Tetragonal TlGa2P3 from first principles

TlGa2P3 was built from TlIn2P3 (I-4m2; itself made from InP by substitution) by replacing In by Ga.

VASP relaxed the cell in PBE, with PBE PAW potentials (P, Ga_d, Tl_d), a 450 eV cutoff, Gaussian smearing of 0.02 eV. That geometry also served for the hybrid HSE03 (VASP). A copy was also relaxed with the machine-learned potential PET-OMat-S and r2SCAN+D3(BJ) (GPAW).

Computing times, on virtual CPUs of a shared server
Method | k-points | One run
PBE (VASP) | 6×6×6 | not given
r2SCAN+D3(BJ) (GPAW) | 6×6×6 | 8.6 min on 8 CPUs
HSE03 (VASP) | 4×4×4 | not given
PET-OMat-S | n/a | under 1 s on 1 CPU
One run is the wall time to compute the 6-atom cell from scratch, at fixed geometry with those k-points, plus any analysis of its bands, orbitals and charges, which differs between methods.

Spin-orbit coupling is left out of the properties listed below, though the crystal holds Tl. The formation energy's elemental references include orthorhombic P.

The crystal is tetragonal (I-4m2). Its primitive cell in fractional coordinates:
a, b, c = 4.014, 4.014, 9.073 Å; α, β, γ = 102.78°, 77.22°, 90°
P 0.9044 0.5956 0.1912
P 0.25 0.25 0.5
P 0.5956 0.9044 0.8088
Ga 0.6721 0.3279 0.6558
Ga 0.3279 0.6721 0.3442
Tl 0 0 0

Tl has 4 P at 2.60 Å; Ga has 4 P at 2.40 to 2.41 Å.

Band gap (eV): PBE gives 0.33, HSE03 gives 0.96, r2SCAN+D3(BJ) gives 1.02
Formation energy (eV/atom): PBE gives −0.177, PET-OMat-S gives −0.183
Volume per atom (Å³): PBE gives 23.15, PET-OMat-S gives 23.16, r2SCAN+D3(BJ) gives 22.32
Bulk modulus (GPa): PBE gives 65, PET-OMat-S gives 62
Harmonic-mean electron mass (m_e): PBE gives 0.032
Harmonic-mean hole mass (m_e): PBE gives 0.07

In PBE the gap is direct; the valence edge is mainly P p; the conduction edge is mainly P s and Ga s.

At 0 K, PBE finds no imaginary vibration at the zone centre.